Computed properties of Zr4Ta4ZnAu3 (I4mm)

This crystal was modelled from ZrTaAg (P4/nmm) by replacing 75% of the Ag by Au in an ordered pattern, then replacing Ag by Zn.

Method
r2SCAN: meta-GGA DFT, gave the structure
HSE06: hybrid DFT, relaxed for itself
PBEsol: plane-wave DFT, relaxed for itself
MACE-MPA-0: machine-learned potential, relaxed for itself

Computing times, on virtual CPUs of a shared AMD EPYC server
Method | k-points | One run
r2SCAN | 6×6×6 | 1.7 min on 1 CPU
PBEsol | 6×6×6 | 65 s on 1 CPU
r2SCAN+D3(BJ)-ATM | 6×6×6 | 72 s on 1 CPU
HSE06 | 6×6×6 | 73 s on 12 CPUs
MACE-MPA-0 | n/a | under 1 s on 1 CPU
One run is the wall time to compute the 12-atom cell from scratch, at fixed geometry with those k-points, plus any analysis of its bands, orbitals and charges, which differs between methods.

HSE06 tends to make a metal's bands too wide and its moments too large, so a GGA is often nearer to measurement. The density of states is a broadened average over interpolated bands, and can be 20% or more from the value at the Fermi level itself.

Structure
Tetragonal, I4mm (No. 107), with a = 4.874 Å, c = 19.176 Å
Zr 4b (0, 1/2, 0.3704), 2a (0, 0, 0.6288), 2a (0, 0, 0.1317)
Au 4b (0, 1/2, 0.2112), 2a (0, 0, 0.2934)
Zn 2a (0, 0, 0.7854)
Ta 4b (0, 1/2, 0.0378), 2a (0, 0, 0.4625), 2a (0, 0, 0.9595)

Properties
Property | r2SCAN | HSE06 | PBEsol | MACE-MPA-0
Formation energy (eV/atom) | −0.288 | −0.283 | −0.284 | −0.270
Volume per atom (Å³) | 18.98 | 18.99 | 18.48 | 19.24
Bulk modulus (GPa) | n/a | n/a | 157 | 140
Density of states within 0.4 eV of E_F (states/eV per atom) | 0.80 | 0.67 | 0.82 | n/a
Shear modulus (GPa) | n/a | n/a | 57 | 44
Debye temperature from elasticity (K) | n/a | n/a | 264 | 235
Highest phonon at Γ (cm⁻¹) | 202 | n/a | 204 | 183

It has no band gap in r2SCAN, and the states at the Fermi level are mainly Zr d and Ta d. It has none in HSE06 either.

Stability
At 0 K, r2SCAN finds no imaginary vibration at the zone centre.